Crystal record: Co3CuBi8 (R-3)

The starting structure is that of Pd3AuSb8 (R-3), with Pd replaced by Co, Au replaced by Cu, and Sb replaced by Bi.

Method
VASP relaxed the atoms and the lattice in PBE, with PBE PAW potentials (Co, Cu, Bi), a 520 eV cutoff, Gaussian smearing of 0.1 eV and 4×4×4 k-points along the computed cell's own vectors. The spins are collinear and spin–orbit coupling is left out, so no moment has an orbital part. An atom's moment is the part within a sphere round it, so the atoms' moments needn't add up to the cell's.

Computing times, on virtual CPUs of a shared Intel Xeon server
Method | k-points | Work | Runs | Total CPU time
PBE (VASP) | 4×4×4 | 1 cell of 12 atoms, relaxed | 7 | 7.4 h
A total includes any relaxation, mostly from another method's geometry, and further runs for band edges, spin states, other properties or references, whose cells and meshes can differ.

The PBE formation energy is against the pure elements, each relaxed by the same method, and has no fitted corrections. In a test on known compounds, such values lay typically 0.05 eV per atom from measured enthalpies, and over 0.18 in one case of ten.

Structure
The crystal is trigonal (R-3). Its 12-atom cell in JSON:
{"lattice_angstrom": [[4.7593, 2.7478, 3.6662], [-4.7593, 2.7478, 3.6662], [0.0, -5.4956, 3.6662]], "species": ["Co", "Co", "Co", "Cu", "Bi", "Bi", "Bi", "Bi", "Bi", "Bi", "Bi", "Bi"], "fractional": [[0.0, 0.0, 0.5], [0.5, 0.0, 0.0], [0.0, 0.5, 0.0], [0.5, 0.5, 0.5], [0.8595, 0.8595, 0.8595], [0.3644, 0.65, 0.1151], [0.1151, 0.3644, 0.65], [0.65, 0.1151, 0.3644], [0.1405, 0.1405, 0.1405], [0.6356, 0.35, 0.8849], [0.8849, 0.6356, 0.35], [0.35, 0.8849, 0.6356]]}

Spin moments in μB, in the same order of atoms:
PBE: 0.00 0.00 0.00 0.00 0.00 0.00 0.00 0.00 0.00 0.00 0.00 0.00

Results
Net spin moment of the 12-atom cell: PBE gives 0.00 μB
Formation energy: PBE gives 0.185 eV/atom
Volume: PBE gives 23.97 Å³ per atom

In PBE the state given has no atom with a moment of 0.1 μB or more, and no gap or one of under 0.1 eV. Its spins started with sizes of 2.5 μB on Co. The crystal was first relaxed from a start with parallel spins, and two other patterns of signs were then tried at that geometry. Both ended with much the same moments as the first. An order that wasn't tried may lie lower. The relaxation kept the symmetry of the atoms and their starting spins. Any distortions of under 0.02 Å were then averaged out.

As the formation energy is positive, the crystal is unstable against its elements in this method.